Relaxed structures: Zr4N2O5

Biaxial strain was applied to Zr4N2O5 in the (110) plane. Positive strain is tensile. Indices refer to the conventional cell of the ordered crystal (I4cm). The atoms and the rest of the lattice relaxed, so that the only stress is the imposed one.

Zr4N2O5 (I4cm), relaxed in r2SCAN:
{"group": "I4cm", "cell": {"a": 10.21, "c": 10.089}, "sites": [["N", "8c", 0.1105, 0.3895, 0.1065], ["N", "8c", 0.1365, 0.3635, 0.3852], ["O", "8c", 0.1221, 0.3779, 0.8177], ["O", "16d", 0.1036, 0.137, 0.8718], ["O", "16d", 0.1169, 0.1495, 0.6172], ["Zr", "4a", 0, 0, 0.498], ["Zr", "4b", 0, 0.5, 0.4634], ["Zr", "8c", 0.2289, 0.2711, 0.9746], ["Zr", "16d", 0.0297, 0.2443, 0.2471]]}

Zr4N2O5 (I4cm), relaxed in r2SCAN+rVV10:
{"group": "I4cm", "cell": {"a": 10.19, "c": 10.067}, "sites": [["N", "8c", 0.1104, 0.3896, 0.1067], ["N", "8c", 0.1364, 0.3636, 0.3855], ["O", "8c", 0.1221, 0.3779, 0.8173], ["O", "16d", 0.1036, 0.1369, 0.8718], ["O", "16d", 0.1168, 0.1498, 0.617], ["Zr", "4a", 0, 0, 0.4981], ["Zr", "4b", 0, 0.5, 0.4635], ["Zr", "8c", 0.229, 0.271, 0.9748], ["Zr", "16d", 0.0296, 0.2443, 0.2471]]}

Zr4N2O5 (I4cm), -2% biaxial strain in the (110) plane, relaxed in r2SCAN:
{"group": "Fmm2", "cell": {"a": 14.151, "b": 14.685, "c": 9.888}, "sites": [["N", "8c", 0, 0.1109, 0.894], ["N", "8c", 0, 0.1366, 0.6106], ["N", "8d", 0.1102, 0, 0.3921], ["N", "8d", 0.136, 0, 0.1149], ["O", "8c", 0, 0.1222, 0.183], ["O", "8d", 0.1223, 0, 0.6851], ["O", "16e", 0.1169, 0.2339, 0.3834], ["O", "16e", 0.1306, 0.2336, 0.1312], ["O", "16e", 0.2334, 0.1165, 0.883], ["O", "16e", 0.2335, 0.129, 0.6259], ["Zr", "4a", 0, 0, 0.0332], ["Zr", "4a", 0, 0, 0.5386], ["Zr", "8b", 0.25, 0.25, 0.0016], ["Zr", "8c", 0, 0.2292, 0.0255], ["Zr", "8d", 0.2289, 0, 0.5251], ["Zr", "16e", 0.1137, 0.143, 0.7527], ["Zr", "16e", 0.1424, 0.1124, 0.253]]}

Zr4N2O5 (I4cm), -2% biaxial strain in the (110) plane, relaxed in PBEsol:
{"group": "Fmm2", "cell": {"a": 14.076, "b": 14.613, "c": 9.832}, "sites": [["N", "8c", 0, 0.1108, 0.8936], ["N", "8c", 0, 0.1366, 0.6103], ["N", "8d", 0.11, 0, 0.3916], ["N", "8d", 0.1361, 0, 0.1148], ["O", "8c", 0, 0.1221, 0.1827], ["O", "8d", 0.1222, 0, 0.6852], ["O", "16e", 0.1167, 0.2339, 0.3836], ["O", "16e", 0.1307, 0.2338, 0.1314], ["O", "16e", 0.2335, 0.1166, 0.8835], ["O", "16e", 0.2337, 0.129, 0.626], ["Zr", "4a", 0, 0, 0.0338], ["Zr", "4a", 0, 0, 0.5393], ["Zr", "8b", 0.25, 0.25, 0.0006], ["Zr", "8c", 0, 0.2287, 0.0255], ["Zr", "8d", 0.2285, 0, 0.5251], ["Zr", "16e", 0.1136, 0.1433, 0.7527], ["Zr", "16e", 0.1427, 0.1123, 0.253]]}

Zr4N2O5 (I4cm), -2% biaxial strain in the (110) plane, relaxed in r2SCAN+rVV10:
{"group": "Fmm2", "cell": {"a": 14.122, "b": 14.656, "c": 9.865}, "sites": [["N", "8c", 0, 0.1109, 0.6061], ["N", "8c", 0, 0.1365, 0.8898], ["N", "8d", 0.1101, 0, 0.1081], ["N", "8d", 0.136, 0, 0.3853], ["O", "8c", 0, 0.1223, 0.3167], ["O", "8d", 0.1223, 0, 0.8144], ["O", "16e", 0.1168, 0.2337, 0.1165], ["O", "16e", 0.1307, 0.2336, 0.3688], ["O", "16e", 0.2332, 0.1164, 0.6168], ["O", "16e", 0.2335, 0.1291, 0.8742], ["Zr", "4a", 0, 0, 0.4669], ["Zr", "4a", 0, 0, 0.9615], ["Zr", "8b", 0.25, 0.25, 0.4985], ["Zr", "8c", 0, 0.2293, 0.4746], ["Zr", "8d", 0.229, 0, 0.975], ["Zr", "16e", 0.1137, 0.1429, 0.7472], ["Zr", "16e", 0.1424, 0.1124, 0.2469]]}

Zr4N2O5 (I4cm), -1% biaxial strain in the (110) plane, relaxed in r2SCAN:
{"group": "Fmm2", "cell": {"a": 14.295, "b": 14.562, "c": 9.988}, "sites": [["N", "8c", 0, 0.1107, 0.6063], ["N", "8c", 0, 0.1366, 0.8873], ["N", "8d", 0.1103, 0, 0.1072], ["N", "8d", 0.1364, 0, 0.3853], ["O", "8c", 0, 0.1222, 0.3171], ["O", "8d", 0.1222, 0, 0.8163], ["O", "16e", 0.1168, 0.2338, 0.1168], ["O", "16e", 0.1301, 0.2334, 0.3702], ["O", "16e", 0.2333, 0.1293, 0.873], ["O", "16e", 0.2336, 0.1166, 0.6172], ["Zr", "4a", 0, 0, 0.4649], ["Zr", "4a", 0, 0, 0.9623], ["Zr", "8b", 0.25, 0.25, 0.4984], ["Zr", "8c", 0, 0.229, 0.4746], ["Zr", "8d", 0.2288, 0, 0.9749], ["Zr", "16e", 0.1134, 0.1428, 0.7471], ["Zr", "16e", 0.1426, 0.1127, 0.2471]]}

Zr4N2O5 (I4cm), -1% biaxial strain in the (110) plane, relaxed in PBEsol:
{"group": "Fmm2", "cell": {"a": 14.219, "b": 14.486, "c": 9.932}, "sites": [["N", "8c", 0, 0.1105, 0.6067], ["N", "8c", 0, 0.1366, 0.8875], ["N", "8d", 0.1101, 0, 0.1078], ["N", "8d", 0.1364, 0, 0.3854], ["O", "8c", 0, 0.1219, 0.3175], ["O", "8d", 0.122, 0, 0.8165], ["O", "16e", 0.1168, 0.2338, 0.1165], ["O", "16e", 0.1302, 0.2337, 0.37], ["O", "16e", 0.2336, 0.1166, 0.6168], ["O", "16e", 0.2336, 0.1294, 0.8729], ["Zr", "4a", 0, 0, 0.4643], ["Zr", "4a", 0, 0, 0.9617], ["Zr", "8b", 0.25, 0.25, 0.4991], ["Zr", "8c", 0, 0.2286, 0.4745], ["Zr", "8d", 0.2284, 0, 0.9749], ["Zr", "16e", 0.1133, 0.1431, 0.7472], ["Zr", "16e", 0.1429, 0.1126, 0.2471]]}

Zr4N2O5 (I4cm), -1% biaxial strain in the (110) plane, relaxed in r2SCAN+rVV10:
{"group": "Fmm2", "cell": {"a": 14.266, "b": 14.53, "c": 9.966}, "sites": [["N", "8c", 0, 0.1107, 0.8936], ["N", "8c", 0, 0.1365, 0.6125], ["N", "8d", 0.1102, 0, 0.3927], ["N", "8d", 0.1363, 0, 0.1146], ["O", "8c", 0, 0.1221, 0.1831], ["O", "8d", 0.1221, 0, 0.684], ["O", "16e", 0.1168, 0.2336, 0.3833], ["O", "16e", 0.1302, 0.2335, 0.1297], ["O", "16e", 0.2334, 0.1294, 0.627], ["O", "16e", 0.2334, 0.1166, 0.883], ["Zr", "4a", 0, 0, 0.0349], ["Zr", "4a", 0, 0, 0.5375], ["Zr", "8b", 0.25, 0.25, 0.0017], ["Zr", "8c", 0, 0.2291, 0.0253], ["Zr", "8d", 0.229, 0, 0.5251], ["Zr", "16e", 0.1134, 0.1428, 0.7529], ["Zr", "16e", 0.1425, 0.1127, 0.253]]}

Zr4N2O5 (I4cm), +1% biaxial strain in the (110) plane, relaxed in r2SCAN:
{"group": "Fmm2", "cell": {"a": 14.322, "b": 14.584, "c": 10.19}, "sites": [["N", "8c", 0, 0.1106, 0.8941], ["N", "8c", 0, 0.1367, 0.6149], ["N", "8d", 0.1103, 0, 0.3933], ["N", "8d", 0.1365, 0, 0.1167], ["O", "8c", 0, 0.122, 0.1812], ["O", "8d", 0.1223, 0, 0.6817], ["O", "16e", 0.1168, 0.2338, 0.3831], ["O", "16e", 0.13, 0.2333, 0.1294], ["O", "16e", 0.2333, 0.1291, 0.6268], ["O", "16e", 0.2335, 0.1166, 0.8824], ["Zr", "4a", 0, 0, 0.0358], ["Zr", "4a", 0, 0, 0.5384], ["Zr", "8b", 0.25, 0.25, 0.0018], ["Zr", "8c", 0, 0.2288, 0.0256], ["Zr", "8d", 0.2287, 0, 0.5253], ["Zr", "16e", 0.1134, 0.143, 0.7527], ["Zr", "16e", 0.1427, 0.1127, 0.2529]]}

Zr4N2O5 (I4cm), +1% biaxial strain in the (110) plane, relaxed in PBEsol:
{"group": "Fmm2", "cell": {"a": 14.245, "b": 14.506, "c": 10.133}, "sites": [["N", "8c", 0, 0.1104, 0.8937], ["N", "8c", 0, 0.1366, 0.6147], ["N", "8d", 0.1102, 0, 0.3926], ["N", "8d", 0.1364, 0, 0.1166], ["O", "8c", 0, 0.1219, 0.1807], ["O", "8d", 0.122, 0, 0.6815], ["O", "16e", 0.1169, 0.2339, 0.3833], ["O", "16e", 0.1301, 0.2336, 0.1296], ["O", "16e", 0.2336, 0.1293, 0.6271], ["O", "16e", 0.2336, 0.1168, 0.8829], ["Zr", "4a", 0, 0, 0.0365], ["Zr", "4a", 0, 0, 0.5386], ["Zr", "8b", 0.25, 0.25, 0.0011], ["Zr", "8c", 0, 0.2285, 0.0255], ["Zr", "8d", 0.2283, 0, 0.5254], ["Zr", "16e", 0.1132, 0.1432, 0.7527], ["Zr", "16e", 0.143, 0.1126, 0.2528]]}

Zr4N2O5 (I4cm), +1% biaxial strain in the (110) plane, relaxed in r2SCAN+rVV10:
{"group": "Fmm2", "cell": {"a": 14.294, "b": 14.554, "c": 10.167}, "sites": [["N", "8c", 0, 0.1105, 0.606], ["N", "8c", 0, 0.1365, 0.8853], ["N", "8d", 0.1104, 0, 0.1069], ["N", "8d", 0.1363, 0, 0.3836], ["O", "8c", 0, 0.1221, 0.3185], ["O", "8d", 0.1221, 0, 0.818], ["O", "16e", 0.1168, 0.2337, 0.117], ["O", "16e", 0.1301, 0.2334, 0.3705], ["O", "16e", 0.2332, 0.1293, 0.8733], ["O", "16e", 0.2334, 0.1166, 0.6174], ["Zr", "4a", 0, 0, 0.4644], ["Zr", "4a", 0, 0, 0.962], ["Zr", "8b", 0.25, 0.25, 0.4981], ["Zr", "8c", 0, 0.2291, 0.4745], ["Zr", "8d", 0.2289, 0, 0.9747], ["Zr", "16e", 0.1134, 0.1428, 0.7472], ["Zr", "16e", 0.1426, 0.1127, 0.2472]]}

Zr4N2O5 (I4cm), +2% biaxial strain in the (110) plane, relaxed in r2SCAN:
{"group": "Fmm2", "cell": {"a": 14.218, "b": 14.728, "c": 10.291}, "sites": [["N", "8c", 0, 0.1108, 0.8947], ["N", "8c", 0, 0.1367, 0.6152], ["N", "8d", 0.1103, 0, 0.3931], ["N", "8d", 0.1361, 0, 0.1186], ["O", "8c", 0, 0.1222, 0.18], ["O", "8d", 0.1222, 0, 0.6806], ["O", "16e", 0.1174, 0.2341, 0.3837], ["O", "16e", 0.1304, 0.2335, 0.131], ["O", "16e", 0.2332, 0.1289, 0.6252], ["O", "16e", 0.2335, 0.1165, 0.8815], ["Zr", "4a", 0, 0, 0.0346], ["Zr", "4a", 0, 0, 0.5395], ["Zr", "8b", 0.25, 0.25, 0.0025], ["Zr", "8c", 0, 0.229, 0.0259], ["Zr", "8d", 0.2286, 0, 0.5251], ["Zr", "16e", 0.1137, 0.1431, 0.7527], ["Zr", "16e", 0.1426, 0.1122, 0.2526]]}

Zr4N2O5 (I4cm), +2% biaxial strain in the (110) plane, relaxed in PBEsol:
{"group": "Fmm2", "cell": {"a": 14.139, "b": 14.65, "c": 10.233}, "sites": [["N", "8c", 0, 0.1107, 0.8942], ["N", "8c", 0, 0.1367, 0.6149], ["N", "8d", 0.1101, 0, 0.3925], ["N", "8d", 0.1362, 0, 0.1185], ["O", "8c", 0, 0.122, 0.1794], ["O", "8d", 0.1222, 0, 0.6806], ["O", "16e", 0.1174, 0.2342, 0.3839], ["O", "16e", 0.1304, 0.2337, 0.1314], ["O", "16e", 0.2335, 0.1289, 0.6254], ["O", "16e", 0.2336, 0.1166, 0.8821], ["Zr", "4a", 0, 0, 0.0353], ["Zr", "4a", 0, 0, 0.5401], ["Zr", "8b", 0.25, 0.25, 0.0015], ["Zr", "8c", 0, 0.2285, 0.0259], ["Zr", "8d", 0.2282, 0, 0.525], ["Zr", "16e", 0.1136, 0.1435, 0.7527], ["Zr", "16e", 0.1429, 0.1121, 0.2526]]}

Zr4N2O5 (I4cm), +2% biaxial strain in the (110) plane, relaxed in r2SCAN+rVV10:
{"group": "Fmm2", "cell": {"a": 14.188, "b": 14.698, "c": 10.268}, "sites": [["N", "8c", 0, 0.1107, 0.8945], ["N", "8c", 0, 0.1366, 0.6147], ["N", "8d", 0.1102, 0, 0.3929], ["N", "8d", 0.1361, 0, 0.1183], ["O", "8c", 0, 0.1223, 0.1803], ["O", "8d", 0.1223, 0, 0.6811], ["O", "16e", 0.1172, 0.2339, 0.3837], ["O", "16e", 0.1304, 0.2335, 0.131], ["O", "16e", 0.2333, 0.1289, 0.6253], ["O", "16e", 0.2333, 0.1164, 0.8818], ["Zr", "4a", 0, 0, 0.0344], ["Zr", "4a", 0, 0, 0.5393], ["Zr", "8b", 0.25, 0.25, 0.0024], ["Zr", "8c", 0, 0.2292, 0.0257], ["Zr", "8d", 0.2289, 0, 0.5249], ["Zr", "16e", 0.1138, 0.143, 0.7527], ["Zr", "16e", 0.1425, 0.1123, 0.2528]]}

Zr4N2O5 (I4cm), +2% biaxial strain in the (110) plane, other dimensions held, relaxed in r2SCAN:
{"group": "Fmm2", "cell": {"a": 14.44, "b": 14.728, "c": 10.291}, "sites": [["N", "8c", 0, 0.1109, 0.895], ["N", "8c", 0, 0.1369, 0.6164], ["N", "8d", 0.1107, 0, 0.3941], ["N", "8d", 0.1366, 0, 0.1181], ["O", "8c", 0, 0.1219, 0.1802], ["O", "8d", 0.1219, 0, 0.6802], ["O", "16e", 0.1176, 0.2346, 0.3828], ["O", "16e", 0.1301, 0.233, 0.1295], ["O", "16e", 0.2328, 0.1292, 0.6262], ["O", "16e", 0.2343, 0.1171, 0.8813], ["Zr", "4a", 0, 0, 0.0366], ["Zr", "4a", 0, 0, 0.5393], ["Zr", "8b", 0.25, 0.25, 0.0024], ["Zr", "8c", 0, 0.2284, 0.0262], ["Zr", "8d", 0.2281, 0, 0.5258], ["Zr", "16e", 0.1134, 0.1433, 0.7527], ["Zr", "16e", 0.1429, 0.1125, 0.2525]]}

Zr4N2O5 (I4cm), +2% biaxial strain in the (110) plane, other dimensions held, relaxed in PBEsol:
{"group": "Fmm2", "cell": {"a": 14.363, "b": 14.65, "c": 10.233}, "sites": [["N", "8c", 0, 0.1109, 0.8944], ["N", "8c", 0, 0.1369, 0.6161], ["N", "8d", 0.1105, 0, 0.3934], ["N", "8d", 0.1366, 0, 0.1178], ["O", "8c", 0, 0.1218, 0.1797], ["O", "8d", 0.1218, 0, 0.68], ["O", "16e", 0.1176, 0.2347, 0.3831], ["O", "16e", 0.13, 0.2333, 0.1298], ["O", "16e", 0.2332, 0.1292, 0.6266], ["O", "16e", 0.2343, 0.1172, 0.8819], ["Zr", "4a", 0, 0, 0.0371], ["Zr", "4a", 0, 0, 0.5399], ["Zr", "8b", 0.25, 0.25, 0.0014], ["Zr", "8c", 0, 0.228, 0.0262], ["Zr", "8d", 0.2277, 0, 0.5258], ["Zr", "16e", 0.1133, 0.1437, 0.7526], ["Zr", "16e", 0.1433, 0.1124, 0.2524]]}

Zr4N2O5 (I4cm), +2% biaxial strain in the (110) plane, other dimensions held, relaxed in r2SCAN+rVV10:
{"group": "Fmm2", "cell": {"a": 14.41, "b": 14.698, "c": 10.268}, "sites": [["N", "8c", 0, 0.1109, 0.8947], ["N", "8c", 0, 0.1368, 0.6159], ["N", "8d", 0.1106, 0, 0.3938], ["N", "8d", 0.1365, 0, 0.1177], ["O", "8c", 0, 0.122, 0.1805], ["O", "8d", 0.122, 0, 0.6807], ["O", "16e", 0.1174, 0.2344, 0.3828], ["O", "16e", 0.1301, 0.2331, 0.1295], ["O", "16e", 0.2329, 0.1293, 0.6263], ["O", "16e", 0.234, 0.117, 0.8816], ["Zr", "4a", 0, 0, 0.0363], ["Zr", "4a", 0, 0, 0.539], ["Zr", "8b", 0.25, 0.25, 0.0024], ["Zr", "8c", 0, 0.2286, 0.026], ["Zr", "8d", 0.2283, 0, 0.5256], ["Zr", "16e", 0.1135, 0.1431, 0.7527], ["Zr", "16e", 0.1428, 0.1126, 0.2526]]}
